Relaxed structures: RuNiCu

Films of RuNiCu with (110) faces were cut to different thicknesses. Each has the bulk's composition, and bare surfaces. The in-plane lattice was held at the bulk's, and all atoms relaxed.

RuNiCu (I4mm), relaxed in PBE (GPAW):
{"group": "I4mm", "cell": {"a": 2.587, "c": 11.072}, "sites": [["Cu", "2a", 0, 0, 0.9947], ["Ni", "2a", 0, 0, 0.3319], ["Ru", "2a", 0, 0, 0.6734]]}

The (110) surface of RuNiCu (I4mm), 3.7 Å film, relaxed in PBE (GPAW):
6
Lattice="5.8301 0.0017 0 -1.1494 3.4741 0 0 0 14.8298" pbc="T T F"
Cu -0.486 1.766 6.467
Ni 1.698 0.562 6.58
Ru 2.894 2.884 6.683
Ru 3.468 1.147 8.147
Ni 1.124 2.299 8.25
Cu 0.089 0.029 8.363

The (110) surface of RuNiCu (I4mm), 5.5 Å film, relaxed in PBE (GPAW):
9
Lattice="5.8301 0.0017 0 -1.1494 3.4741 0 0 0 16.6596" pbc="T T F"
Cu -0.503 1.761 6.526
Ni 1.752 0.58 6.615
Ru 2.869 2.876 6.557
Cu 0.038 0.013 8.33
Ru 3.446 1.14 8.33
Ni 1.173 2.315 8.33
Ni 1.752 0.58 10.044
Cu -0.503 1.761 10.134
Ru 2.869 2.876 10.102

The (110) surface of RuNiCu (I4mm), 7.3 Å film, spin-polarized, relaxed in PBE (GPAW):
12
Lattice="5.8301 0.0017 0 -1.1494 3.4741 0 0 0 18.4894" pbc="T T F"
Cu -0.485 1.767 6.535
Ni 1.727 0.571 6.596
Ru 2.871 2.877 6.562
Ru 3.44 1.138 8.225
Cu 0.035 0.012 8.353
Ni 1.198 2.323 8.36
Ni 1.773 0.586 10.129
Cu -0.539 1.749 10.137
Ru 2.866 2.875 10.264
Ru 3.446 1.14 11.928
Ni 1.152 2.308 11.894
Cu 0.089 0.03 11.954

The (110) surface of RuNiCu (I4mm), 9.1 Å film, relaxed in PBE (GPAW):
15
Lattice="5.8301 0.0017 0 -1.1494 3.4741 0 0 0 20.3193" pbc="T T F"
Cu -0.489 1.765 6.526
Ni 1.732 0.573 6.593
Ru 2.88 2.88 6.575
Ru 3.437 1.137 8.237
Cu 0.056 0.018 8.357
Ni 1.171 2.315 8.353
Ni 1.799 0.595 10.16
Cu -0.543 1.747 10.16
Ru 2.853 2.871 10.16
Cu 0.056 0.018 11.962
Ni 1.171 2.315 11.966
Ru 3.437 1.137 12.083
Ni 1.732 0.573 13.726
Ru 2.88 2.88 13.745
Cu -0.489 1.765 13.794
